Orthorhombic Ti2VMoO8 from first principles

Ti2VMoO8 was modelled from TiVO4 (Cmmm; itself made from TiO2 by substitution) by replacing 50% of the V by Mo in an ordered pattern.

We optimised the atoms and lattice with plane-wave PBEsol in GPAW, keeping the symmetry. We then ran LAK (VASP) on the result. For comparison we relaxed it with the machine-learned potential PET-OMat-S.

Computing times, on virtual CPUs of a shared server
Method | k-points | One run
PBEsol (GPAW) | 7×7×7 | 4.2 min on 8 CPUs
LAK (VASP) | 7×7×7 | not given
PET-OMat-S | n/a | under 1 s on 1 CPU
One run is the wall time to compute the 12-atom cell from scratch, at fixed geometry with those k-points, plus any analysis of its bands, orbitals and charges, which differs between methods.

PBEsol often misses the gap of magnetic compounds like this one. The spins were started parallel, and another order may lie lower.

data_Ti2VMoO8
_symmetry_space_group_name_H-M 'Immm'
_symmetry_Int_Tables_number 71
_cell_length_a 5.825
_cell_length_b 6.516
_cell_length_c 6.614
_cell_angle_alpha 90
_cell_angle_beta 90
_cell_angle_gamma 90
loop_
_atom_site_label
_atom_site_fract_x
_atom_site_fract_y
_atom_site_fract_z
O1 0.2508 0 0.301
O2 0 0.1981 0
O3 0.5 0.1978 0
Ti1 0.2539 0 0
Mo1 0 0.5 0
V1 0 0 0.5

Property | Method and value
Formation energy (eV/atom) | PBEsol gives −2.587
Spin moment per atom (μB) | PBEsol gives 0.22, LAK gives 0.25
Volume per atom (Å³) | PBEsol gives 10.46, PET-OMat-S gives 10.99
Bulk modulus (GPa) | PET-OMat-S gives 207

It has no band gap in PBEsol, and the states at the Fermi level are mainly V d and Mo d. Local-orbital LDA in the program CP2K has no result, as it didn't converge within the allowed steps.

At 0 K, PET-OMat-S finds no imaginary vibration at the zone centre. Its PBEsol energy of mixing from TiVO4 and TiMoO4 in the Cmmm structure is −7 meV/atom.